Crystal record: MgNb2S6 (C2/m)

MgNb2S6 was built from MgV2O6 (C2/m) by replacing O by S, then replacing V by Nb.

PBEsol: plane-wave DFT (our DFT code), gave the structure
HSE06: hybrid DFT (VASP), at the PBEsol geometry
MACE-MPA-0: machine-learned potential, relaxed for itself
r2SCAN: meta-GGA DFT (our DFT code), relaxed for itself

Computing times, on virtual CPUs of a shared Intel Xeon server
Method | k-points | One run
PBEsol (our DFT code) | 6×6×3 | 56 s on 1 CPU
r2SCAN (our DFT code) | 6×6×3 | 38 s on 1 CPU
MS0 (VASP) | 6×6×3 | not given
B1WC (VASP) | 4×4×2 | not given
HSE06 (VASP) | 4×4×2 | not given
MACE-MPA-0 | n/a | under 1 s on 1 CPU
One run is the wall time to compute the 9-atom cell from scratch, at fixed geometry with those k-points, plus any analysis of its bands, orbitals and charges, which differs between methods.

The formation energy's elemental references include the S8 molecule.

data_MgNb2S6
_symmetry_space_group_name_H-M 'C2/m'
_symmetry_Int_Tables_number 12
_cell_length_a 12.01
_cell_length_b 4.366
_cell_length_c 8.714
_cell_angle_alpha 90
_cell_angle_beta 100.05
_cell_angle_gamma 90
loop_
_atom_site_label
_atom_site_fract_x
_atom_site_fract_y
_atom_site_fract_z
S1 0.0637 0 0.7414
S2 0.2153 0 0.395
S3 0.636 0 0.0815
Mg1 0 0 0
Nb1 0.2378 0 0.6941

Mg has 6 S at 2.50 to 2.74 Å; Nb has 5 S at 2.20 to 2.57 Å.

Property | PBEsol | HSE06 | MACE-MPA-0 | r2SCAN
Band gap (eV) | 1.21 | 2.05 | n/a | 1.52
Formation energy (eV/atom) | −0.820 | n/a | −0.788 | −1.016
Volume per atom (Å³) | 25.00 | n/a | 26.00 | 25.97
Mean static permittivity | n/a | n/a | n/a | 18.8
Bulk modulus (GPa) | 25 | n/a | 21 | 27
Harmonic-mean electron mass (m_e) | 0.979 | n/a | n/a | 1.045

In PBEsol the gap is indirect; the valence edge is mainly S p; the conduction edge is mainly Nb d.

At 0 K, PBEsol finds no imaginary vibration at the zone centre.